In2GaSbN4 (Cm)

In2GaSbN4 was derived from In2GaAlN4 (Cm; itself made from GaN by substitution) by replacing Al by Sb.

How was it computed?
PBE: plane-wave DFT (VASP), gave the structure
PET-OMat-S: machine-learned potential, relaxed for itself

Computing times, on virtual CPUs of a shared server
Method | k-points | One run
PBE (VASP) | 11×8×11 | 3.3 min on 6 CPUs
PET-OMat-S | n/a | under 1 s on 1 CPU
One run is the wall time to compute the 8-atom cell from scratch, at fixed geometry with those k-points, plus any analysis of its bands, orbitals and charges, which differs between methods.

A machine-learned potential finds that this structure, once disturbed, distorts and gains at least 5 meV per atom. The density of states is a broadened average over interpolated bands, and can be 20% or more from the value at the Fermi level itself.

Where are the atoms?
The crystal is monoclinic (Cm). Its primitive cell in POSCAR format:
In2GaSbN4
1.0
0 3.4303 0
2.9824 0 -5.1671
-3.9683 -1.7152 -5.2733
N Sb Ga In
4 1 1 2
Direct
0.9787 0.3198 0.9575
0.1758 0.509 0.3515
0.4296 0.9165 0.8593
0.6736 0.9832 0.3472
0.7536 0.6005 0.5073
0.5056 0.1511 0.0113
0.243 0.1006 0.486
0.99 0.6695 0.9799

What does the calculation predict?
Formation energy (eV/atom): PBE gives 0.212, PET-OMat-S gives 0.159
Volume per atom (Å³): PBE gives 15.54, PET-OMat-S gives 15.52
Density of states at E_F (states/eV per atom): PBE gives 0.10

It has no band gap in PBE. The tight-binding model GFN1-xTB has no result, as it relaxes the crystal to another structure.

What is known of its stability?
At 0 K, PET-OMat-S finds it unstable against strain. In PBE it is unstable against its elements.